Relaxed structures: ThAsTe

In ThAsTe, a fraction x of the As atoms was replaced by P. Every composition used one cell of 12 atoms with 4 of these sites, and the atoms and the lattice relaxed.

ThAsTe (P4/nmm), relaxed in PBEsol:
{"group": "P4/nmm", "origin": 2, "cell": {"a": 4.248, "c": 8.782}, "sites": [["As", "2a", 0.25, 0.75, 0], ["Te", "2c", 0.25, 0.25, 0.3722], ["Th", "2c", 0.25, 0.25, 0.7548]]}

ThAsTe (P4/nmm), relaxed in r2SCAN+SOC:
{"group": "P4/nmm", "origin": 2, "cell": {"a": 4.329, "c": 8.854}, "sites": [["As", "2a", 0.25, 0.75, 0], ["Te", "2c", 0.25, 0.25, 0.3715], ["Th", "2c", 0.25, 0.25, 0.759]]}

Th4As3PTe4 (I-42m), unstable to distortion according to a learned potential, relaxed in PBEsol:
{"group": "I-42m", "cell": {"a": 5.993, "c": 17.476}, "sites": [["As", "2b", 0, 0, 0.5], ["As", "4c", 0, 0.5, 0], ["P", "2a", 0, 0, 0], ["Te", "8i", 0.247, 0.247, 0.6864], ["Th", "8i", 0.2455, 0.2455, 0.8791]]}

Th4As3PTe4 (I-42m), unstable to distortion according to a learned potential, relaxed in r2SCAN+SOC:
{"group": "I-42m", "cell": {"a": 6.106, "c": 17.632}, "sites": [["As", "2b", 0, 0, 0.5], ["As", "4c", 0, 0.5, 0], ["P", "2a", 0, 0, 0], ["Te", "8i", 0.2474, 0.2474, 0.6858], ["Th", "8i", 0.2456, 0.2456, 0.8809]]}

Th2AsPTe2 (P-4m2), relaxed in r2SCAN:
{"group": "P-4m2", "cell": {"a": 4.303, "c": 8.799}, "sites": [["As", "1b", 0.5, 0.5, 0], ["P", "1a", 0, 0, 0], ["Te", "2g", 0, 0.5, 0.6282], ["Th", "2g", 0, 0.5, 0.2358]]}

Th2AsPTe2 (P-4m2), relaxed in PBEsol:
{"group": "P-4m2", "cell": {"a": 4.223, "c": 8.708}, "sites": [["As", "1b", 0.5, 0.5, 0], ["P", "1a", 0, 0, 0], ["Te", "2g", 0, 0.5, 0.6265], ["Th", "2g", 0, 0.5, 0.2388]]}

Th2AsPTe2 (P-4m2), relaxed in r2SCAN+SOC:
{"group": "P-4m2", "cell": {"a": 4.302, "c": 8.796}, "sites": [["As", "1b", 0.5, 0.5, 0], ["P", "1a", 0, 0, 0], ["Te", "2g", 0, 0.5, 0.6282], ["Th", "2g", 0, 0.5, 0.2355]]}

Th4AsP3Te4 (I-42m), unstable to distortion according to a learned potential, relaxed in PBEsol:
{"group": "I-42m", "cell": {"a": 5.96, "c": 17.31}, "sites": [["As", "2a", 0, 0, 0], ["P", "2b", 0, 0, 0.5], ["P", "4c", 0, 0.5, 0], ["Te", "8i", 0.2468, 0.2468, 0.8131], ["Th", "8i", 0.2452, 0.2452, 0.6178]]}

Th4AsP3Te4 (I-42m), unstable to distortion according to a learned potential, relaxed in r2SCAN+SOC:
{"group": "I-42m", "cell": {"a": 6.071, "c": 17.508}, "sites": [["As", "2a", 0, 0, 0], ["P", "2b", 0, 0, 0.5], ["P", "4c", 0, 0.5, 0], ["Te", "8i", 0.2472, 0.2472, 0.8141], ["Th", "8i", 0.2451, 0.2451, 0.6161]]}

ThPTe (P4/nmm), relaxed in r2SCAN:
{"group": "P4/nmm", "origin": 2, "cell": {"a": 4.277, "c": 8.741}, "sites": [["P", "2a", 0.25, 0.75, 0], ["Te", "2c", 0.25, 0.25, 0.3718], ["Th", "2c", 0.25, 0.25, 0.7701]]}

ThPTe (P4/nmm), relaxed in PBEsol:
{"group": "P4/nmm", "origin": 2, "cell": {"a": 4.199, "c": 8.624}, "sites": [["P", "2a", 0.25, 0.75, 0], ["Te", "2c", 0.25, 0.25, 0.3742], ["Th", "2c", 0.25, 0.25, 0.7673]]}

ThPTe (P4/nmm), relaxed in r2SCAN+SOC:
{"group": "P4/nmm", "origin": 2, "cell": {"a": 4.275, "c": 8.738}, "sites": [["P", "2a", 0.25, 0.75, 0], ["Te", "2c", 0.25, 0.25, 0.3718], ["Th", "2c", 0.25, 0.25, 0.7704]]}
